Relaxed structures: Zr4TiNbN6

One point defect at a time was put into Zr4TiNbN6: N vacancy (site 5 of 6); Ti vacancy; Nb-on-Zr antisite (site 4 of 4). The perfect cell has 48 atoms. Its lattice was held, and the atoms relaxed.

Zr4TiNbN6 (P3m1), relaxed in r2SCAN:
{"group": "P3m1", "cell": {"a": 3.183, "c": 15.592}, "sites": [["N", "1a", 0, 0, 0.3452], ["N", "1a", 0, 0, 0.8276], ["N", "1b", "1/3", "2/3", 0.0009], ["N", "1b", "1/3", "2/3", 0.4946], ["N", "1c", "2/3", "1/3", 0.1737], ["N", "1c", "2/3", "1/3", 0.6568], ["Nb", "1a", 0, 0, 0.5756], ["Ti", "1c", "2/3", "1/3", 0.4223], ["Zr", "1a", 0, 0, 0.087], ["Zr", "1b", "1/3", "2/3", 0.2591], ["Zr", "1b", "1/3", "2/3", 0.7423], ["Zr", "1c", "2/3", "1/3", 0.9148]]}

Zr4TiNbN6 (P3m1), relaxed in PBEsol:
{"group": "P3m1", "cell": {"a": 3.16, "c": 15.481}, "sites": [["N", "1a", 0, 0, 0.5051], ["N", "1a", 0, 0, 0.999], ["N", "1b", "1/3", "2/3", 0.3439], ["N", "1b", "1/3", "2/3", 0.8263], ["N", "1c", "2/3", "1/3", 0.1723], ["N", "1c", "2/3", "1/3", 0.6542], ["Nb", "1c", "2/3", "1/3", 0.4243], ["Ti", "1b", "1/3", "2/3", 0.5783], ["Zr", "1a", 0, 0, 0.2577], ["Zr", "1a", 0, 0, 0.7407], ["Zr", "1b", "1/3", "2/3", 0.0852], ["Zr", "1c", "2/3", "1/3", 0.913]]}

A neutral N vacancy (site 5 of 6) in Zr4TiNbN6 (P3m1), 48-atom cell, relaxed in r2SCAN:
{"group": "P3m1", "cell": {"a": 6.366, "c": 15.592}, "sites": [["N", "1a", 0, 0, 0.1739], ["N", "1b", "1/3", "2/3", 0.0006], ["N", "1b", "1/3", "2/3", 0.4969], ["N", "1c", "2/3", "1/3", 0.345], ["N", "1c", "2/3", "1/3", 0.8276], ["N", "3d", 0, 0.5, 0.656], ["N", "3d", 0.1669, 0.3337, 0.3456], ["N", "3d", 0.1678, 0.3357, 0.8279], ["N", "3d", 0.334, 0.167, 0.0002], ["N", "3d", 0.3341, 0.1671, 0.4952], ["N", "3d", 0.5001, 0.0002, 0.1741], ["Nb", "1c", "2/3", "1/3", 0.5756], ["Nb", "3d", 0.1651, 0.3302, 0.5756], ["Ti", "1a", 0, 0, 0.4248], ["Ti", "3d", 0.5035, 0.007, 0.4227], ["Zr", "1a", 0, 0, 0.9143], ["Zr", "1b", "1/3", "2/3", 0.2592], ["Zr", "1b", "1/3", "2/3", 0.741], ["Zr", "1c", "2/3", "1/3", 0.0869], ["Zr", "3d", 0.0017, 0.5009, 0.9141], ["Zr", "3d", 0.1664, 0.3328, 0.0873], ["Zr", "3d", 0.3323, 0.1661, 0.2591], ["Zr", "3d", 0.3347, 0.1673, 0.7417]]}

A neutral N vacancy (site 5 of 6) in Zr4TiNbN6 (P3m1), 48-atom cell, relaxed in PBEsol:
{"group": "P3m1", "cell": {"a": 6.319, "c": 15.481}, "sites": [["N", "1a", 0, 0, 0.1739], ["N", "1b", "1/3", "2/3", 0.0007], ["N", "1b", "1/3", "2/3", 0.4955], ["N", "1c", "2/3", "1/3", 0.3456], ["N", "1c", "2/3", "1/3", 0.8274], ["N", "3d", 0.0001, 0.5001, 0.174], ["N", "3d", 0.1668, 0.3336, 0.346], ["N", "3d", 0.1672, 0.3344, 0.8276], ["N", "3d", 0.332, 0.166, 0.4962], ["N", "3d", 0.3339, 0.167, 0.0004], ["N", "3d", 0.5, 0, 0.656], ["Nb", "1c", "2/3", "1/3", 0.5759], ["Nb", "3d", 0.1696, 0.3391, 0.5741], ["Ti", "1a", 0, 0, 0.4234], ["Ti", "3d", 0.5038, 0.0076, 0.4223], ["Zr", "1a", 0, 0, 0.9144], ["Zr", "1b", "1/3", "2/3", 0.2593], ["Zr", "1b", "1/3", "2/3", 0.7416], ["Zr", "1c", "2/3", "1/3", 0.0871], ["Zr", "3d", 0.0016, 0.5008, 0.9143], ["Zr", "3d", 0.1664, 0.3328, 0.0872], ["Zr", "3d", 0.3325, 0.1662, 0.2591], ["Zr", "3d", 0.337, 0.1685, 0.7426]]}

A neutral Ti vacancy in Zr4TiNbN6 (P3m1), 48-atom cell, relaxed in r2SCAN:
{"group": "P3m1", "cell": {"a": 6.366, "c": 15.592}, "sites": [["N", "1a", 0, 0, 0.1759], ["N", "1a", 0, 0, 0.6609], ["N", "1b", "1/3", "2/3", 0.0011], ["N", "1b", "1/3", "2/3", 0.4972], ["N", "1c", "2/3", "1/3", 0.3449], ["N", "1c", "2/3", "1/3", 0.8281], ["N", "3d", 0.0103, 0.5052, 0.6538], ["N", "3d", 0.1674, 0.3347, 0.8278], ["N", "3d", 0.176, 0.352, 0.3414], ["N", "3d", 0.3333, 0.1666, 0.0009], ["N", "3d", 0.3477, 0.1739, 0.4957], ["N", "3d", 0.5024, 0.0048, 0.1751], ["Nb", "1c", "2/3", "1/3", 0.5861], ["Nb", "3d", 0.1528, 0.3056, 0.5702], ["Ti", "3d", 0.5006, 0.0011, 0.4226], ["Zr", "1a", 0, 0, 0.9154], ["Zr", "1b", "1/3", "2/3", 0.2557], ["Zr", "1b", "1/3", "2/3", 0.7374], ["Zr", "1c", "2/3", "1/3", 0.088], ["Zr", "3d", 0.1656, 0.3313, 0.0876], ["Zr", "3d", 0.3268, 0.1634, 0.264], ["Zr", "3d", 0.3381, 0.1691, 0.7418], ["Zr", "3d", 0.5008, 0.0015, 0.9149]]}

A neutral Ti vacancy in Zr4TiNbN6 (P3m1), 48-atom cell, relaxed in PBEsol:
{"group": "P3m1", "cell": {"a": 6.319, "c": 15.481}, "sites": [["N", "1a", 0, 0, 0.1757], ["N", "1a", 0, 0, 0.6584], ["N", "1b", "1/3", "2/3", 0.0013], ["N", "1b", "1/3", "2/3", 0.4978], ["N", "1c", "2/3", "1/3", 0.3456], ["N", "1c", "2/3", "1/3", 0.8274], ["N", "3d", 0.0075, 0.5038, 0.6538], ["N", "3d", 0.1671, 0.3342, 0.8276], ["N", "3d", 0.1754, 0.3508, 0.3425], ["N", "3d", 0.3333, 0.1667, 0.001], ["N", "3d", 0.3444, 0.1722, 0.4957], ["N", "3d", 0.5022, 0.0044, 0.1752], ["Nb", "1c", "2/3", "1/3", 0.5833], ["Nb", "3d", 0.1561, 0.3122, 0.5709], ["Ti", "3d", 0.5003, 0.0006, 0.4222], ["Zr", "1a", 0, 0, 0.9154], ["Zr", "1b", "1/3", "2/3", 0.2559], ["Zr", "1b", "1/3", "2/3", 0.7385], ["Zr", "1c", "2/3", "1/3", 0.088], ["Zr", "3d", 0.1659, 0.3318, 0.0877], ["Zr", "3d", 0.3277, 0.1638, 0.2639], ["Zr", "3d", 0.3356, 0.1678, 0.7417], ["Zr", "3d", 0.5005, 0.0009, 0.9147]]}

A neutral Nb-on-Zr antisite (site 4 of 4) in Zr4TiNbN6 (P3m1), 48-atom cell, relaxed in r2SCAN (doubtful: the cells may differ in a second way, such as a distortion that only some of them made, so their differences needn't come from the stated change):
48
Lattice="6.3664 0 0 -3.1832 5.5135 0 0 0 15.5918" pbc="T T T"
N 3.183 0.003 0.01
N 1.61 2.76 0.015
N 4.756 2.76 0.015
Zr 1.579 0.931 1.33
Zr 4.788 0.931 1.33
Zr 0 3.664 1.322
Zr 3.183 3.679 1.362
N 3.183 1.848 2.677
N 0 1.854 2.69
N -1.589 4.601 2.685
N 1.589 4.601 2.685
Zr 0 0.02 4.024
Zr 3.183 0.018 4.021
Zr -1.591 2.764 4.03
Zr 1.591 2.764 4.03
N 1.593 0.924 5.383
N 4.773 0.924 5.383
N 0 3.7 5.365
N 3.183 3.708 5.365
Ti 0 1.86 6.558
Ti 3.183 1.873 6.57
Ti -1.587 4.633 6.565
Ti 1.588 4.633 6.565
N -1.59 2.807 7.649
N 1.59 2.807 7.649
N 0 0.011 7.773
N 0 5.502 7.752
Nb 1.641 1.042 8.968
Nb 4.725 1.042 8.968
Nb 0 3.544 8.996
Nb 3.183 3.542 8.994
N -1.595 4.589 10.218
N 1.595 4.589 10.218
N 0 1.792 10.292
N 3.183 1.818 10.351
Zr 0 0.001 11.59
Zr -1.577 2.736 11.621
Zr 1.577 2.736 11.621
Zr 0 5.484 11.56
N 1.597 0.896 12.918
N 4.769 0.896 12.918
N 0 3.694 12.899
N 3.183 3.675 12.91
Zr 3.183 1.834 14.262
Nb 0 1.873 14.259
Zr -1.584 4.579 14.266
Zr 1.585 4.579 14.266
N 3.183 5.51 15.585

A neutral Nb-on-Zr antisite (site 4 of 4) in Zr4TiNbN6 (P3m1), 48-atom cell, relaxed in PBEsol (doubtful: the cells may differ in a second way, such as a distortion that only some of them made, so their differences needn't come from the stated change):
48
Lattice="6.319 0 0 -3.1595 5.4724 0 0 0 15.481" pbc="T T T"
N 3.16 0.005 0.009
N 1.583 2.737 0
N 4.736 2.737 0
Zr 1.57 0.922 1.324
Zr 4.749 0.922 1.324
Zr 0 3.642 1.32
Zr 3.16 3.654 1.342
N 0 1.836 2.675
N 3.16 1.834 2.662
N -1.578 4.565 2.671
N 1.578 4.565 2.671
Zr 0 0.013 3.999
Zr 3.16 0.013 3.998
Zr -1.58 2.741 4.003
Zr 1.58 2.741 4.003
N 0 3.664 5.337
N 3.16 3.671 5.339
N 1.58 0.914 5.352
N 4.74 0.914 5.352
Ti 0 1.84 6.513
Ti 3.16 1.848 6.52
Ti -1.577 4.577 6.523
Ti 1.577 4.577 6.523
N -1.577 2.769 7.617
N 1.577 2.769 7.617
N 0 0.005 7.72
N 0 5.46 7.69
Nb 1.621 1.005 8.907
Nb 4.698 1.005 8.907
Nb 0 3.563 8.931
Nb 3.16 3.553 8.924
N -1.583 4.566 10.135
N 1.583 4.566 10.135
N 0 1.794 10.192
N 3.16 1.815 10.242
Zr 0 0.005 11.506
Zr -1.569 2.726 11.524
Zr 1.569 2.726 11.524
Zr 0 5.459 11.489
N 1.578 0.907 12.83
N 4.742 0.907 12.83
N 0 3.65 12.824
N 3.16 3.65 12.818
Nb 0 1.836 14.161
Zr 3.16 1.825 14.159
Zr -1.577 4.558 14.161
Zr 1.578 4.558 14.161
N 0 0.007 15.473
